Relaxed structures from a DFT study of Ge (Fd-3m) with P on 0.781% of the Ge sites (3.4×10²⁰ cm⁻³); periodic array of neutral dopants, at the undoped r2SCAN lattice

They can include metastable forms, forms that only their symmetry keeps from distorting, and reference structures, such as a clean host or a free molecule. Many lattices were held, and may come from another functional.

A doped cell (127 Ge and 1 P atoms), relaxed in r2SCAN on the undoped crystal's lattice:
128
Lattice="0 11.353 11.353 11.353 0 11.353 11.353 11.353 0" pbc="T T T"
Ge 0.705 0.73 0.705
Ge 3.551 3.551 0.713
Ge 6.382 6.382 0.713
Ge 9.204 9.229 0.705
Ge 3.548 0.711 3.548
Ge 6.382 3.551 3.544
Ge 3.548 6.386 3.548
Ge 9.223 6.386 3.548
Ge 12.062 9.225 3.549
Ge 0.713 3.551 3.551
Ge 6.382 9.221 3.551
Ge 9.224 12.063 3.555
Ge 4.966 4.968 4.966
Ge 7.806 7.806 4.967
Ge 10.645 10.642 4.97
Ge 13.481 13.481 4.967
Ge 6.391 0.73 6.391
Ge 9.204 3.543 6.391
Ge 3.544 3.551 6.382
Ge 0.713 6.382 6.382
Ge 6.382 6.39 6.382
Ge 12.062 6.387 6.387
Ge 3.551 9.221 6.382
Ge 9.224 9.225 6.387
Ge 14.9 9.225 6.387
Ge 6.387 12.062 6.387
Ge 12.062 12.063 6.387
Ge 9.225 14.9 6.387
Ge 7.804 4.979 7.804
Ge 4.967 7.806 7.806
Ge 10.645 7.808 7.804
Ge 7.806 10.644 7.806
Ge 13.479 10.642 7.804
Ge 10.643 13.481 7.806
Ge 16.308 13.483 7.804
Ge 13.481 16.319 7.806
P 9.224 0.71 9.224
Ge 6.391 3.543 9.204
Ge 12.058 3.543 9.244
Ge 3.548 6.386 9.223
Ge 9.224 6.394 9.224
Ge 14.901 6.386 9.226
Ge 0.705 9.229 9.204
Ge 6.387 9.225 9.224
Ge 12.062 9.225 9.225
Ge 17.744 9.229 9.244
Ge 3.555 12.063 9.224
Ge 9.224 12.063 9.224
Ge 14.893 12.063 9.224
Ge 6.387 14.9 9.225
Ge 12.062 14.9 9.224
Ge 9.224 17.731 9.224
Ge 10.644 4.979 10.644
Ge 7.804 7.808 10.645
Ge 13.481 7.806 10.643
Ge 4.97 10.642 10.645
Ge 10.643 10.644 10.643
Ge 16.308 10.642 10.644
Ge 7.806 13.481 10.643
Ge 13.479 13.483 10.645
Ge 19.172 13.467 10.629
Ge 10.645 16.317 10.645
Ge 16.326 16.314 10.648
Ge 13.475 19.164 10.648
Ge 9.244 3.543 12.058
Ge 6.387 6.387 12.062
Ge 12.066 6.39 12.066
Ge 3.549 9.225 12.062
Ge 9.225 9.225 12.062
Ge 14.897 9.221 12.066
Ge 17.744 12.042 12.058
Ge 6.387 12.063 12.062
Ge 12.062 12.062 12.062
Ge 9.224 14.9 12.062
Ge 14.9 14.9 12.062
Ge 12.062 17.738 12.062
Ge 13.483 4.968 13.483
Ge 10.643 7.806 13.481
Ge 16.319 7.804 13.483
Ge 7.804 10.642 13.479
Ge 13.481 10.644 13.481
Ge 19.157 10.642 13.493
Ge 4.967 13.481 13.481
Ge 10.645 13.483 13.479
Ge 16.326 13.487 13.475
Ge 21.997 13.483 13.493
Ge 7.806 16.319 13.481
Ge 13.483 16.321 13.483
Ge 19.153 16.314 13.475
Ge 10.648 19.164 13.475
Ge 16.319 19.157 13.483
Ge 13.475 21.991 13.475
Ge 9.226 6.386 14.901
Ge 6.387 9.225 14.9
Ge 12.066 9.221 14.897
Ge 9.224 12.063 14.893
Ge 14.901 12.061 14.901
Ge 12.062 14.9 14.9
Ge 17.74 14.9 14.902
Ge 14.901 17.739 14.901
Ge 13.483 7.804 16.319
Ge 10.644 10.642 16.308
Ge 16.32 10.644 16.32
Ge 7.804 13.483 16.308
Ge 13.475 13.487 16.326
Ge 19.157 13.483 16.323
Ge 10.648 16.314 16.326
Ge 16.319 16.321 16.319
Ge 21.996 16.319 16.32
Ge 13.483 19.157 16.319
Ge 19.153 19.164 16.326
Ge 16.326 21.991 16.326
Ge 9.244 9.229 17.744
Ge 12.058 12.042 17.744
Ge 14.902 14.9 17.74
Ge 17.74 17.738 17.74
Ge 13.493 10.642 19.157
Ge 10.629 13.467 19.172
Ge 16.323 13.483 19.157
Ge 13.475 16.314 19.153
Ge 19.157 16.317 19.157
Ge 21.997 19.146 19.157
Ge 16.326 19.164 19.153
Ge 19.172 22.011 19.172
Ge 13.493 13.483 21.997
Ge 16.32 16.319 21.996
Ge 19.157 19.146 21.997
Ge 21.982 22.011 21.982
